Trigonal Bi3AsTe6 from first principles

The starting structure is a calculated one, made by putting other elements into a structure from the Materials Project or the Crystallography Open Database and relaxing it with the learned potential PET-OMat.

The geometry is from r2SCAN+rVV10 (VASP, 450 eV cutoff) under symmetry constraints. Single-point runs followed with the hybrid HSE06 (VASP).

Computing times, on virtual CPUs of a shared Intel Xeon server
Method | k-points | One run
r2SCAN+rVV10 (VASP) | 7×7×7 | 5.8 min on 16 CPUs
SCAN+rVV10 (VASP) | 7×7×7 | 16 min on 2 CPUs
HSE06 (VASP) | 4×4×4 | 34 min on 16 CPUs
PBEsol0 (VASP) | 4×4×4 | 27 min on 16 CPUs
One run is the wall time to compute the 10-atom cell from scratch, at fixed geometry with those k-points, plus any analysis of its bands, orbitals and charges, which differs between methods.

Spin-orbit coupling is left out of the properties listed below, though the crystal holds Bi and Te.

The crystal is trigonal (R3m). Its primitive cell in JSON:
{"lattice_angstrom": [[-4.313, 0.0, 0.0], [2.1565, -3.7352, 0.0], [2.1565, 1.2451, 20.6281]], "species": ["As", "Te", "Te", "Te", "Te", "Te", "Te", "Bi", "Bi", "Bi"], "fractional": [[0.7902, 0.3951, 0.1853], [0.5971, 0.7986, 0.3957], [0.4004, 0.7002, 0.1006], [0.1789, 0.5894, 0.7683], [0.6088, 0.3044, 0.9133], [0.388, 0.194, 0.582], [0.1707, 0.0854, 0.2561], [0.9997, 0.9998, 0.9995], [0.7887, 0.8944, 0.6831], [0.9874, 0.4937, 0.4811]]}

Property | Method and value
Band gap (eV) | r2SCAN+rVV10 gives 0.43, HSE06 gives 0.60
Formation energy (eV/atom) | r2SCAN+rVV10 gives −0.180
Volume per atom (Å³) | r2SCAN+rVV10 gives 33.23
Harmonic-mean electron mass (m_e) | r2SCAN+rVV10 gives 0.153

In r2SCAN+rVV10 the gap is direct; the valence edge is mainly Te p; the conduction edge is mainly Te p, Bi p and As p. The tight-binding model GFN1-xTB disagrees on the volume per atom, giving 28.70 Å³. The hybrid PBEsol0 in the program VASP disagrees on the band gap, giving 1.06 eV. mBJ in the program VASP has no result, as it failed a test of convergence.